Relaxed structures: Fe3O4

In Fe3O4, every Fe atom was replaced by V or Co. Each began in the structure of Fe3O4, and the atoms and the lattice relaxed within its symmetry.

V3O4 (Fd-3m), held on the lattice of Fe3O4, spin-polarized, relaxed in PBE (Quantum ESPRESSO):
{"group": "Fd-3m", "origin": 2, "cell": {"a": 8.402}, "sites": [["O", "32e", 0.0059, 0.0059, 0.7441], ["V", "8a", 0.125, 0.125, 0.125], ["V", "16d", 0, 0, 0.5]]}
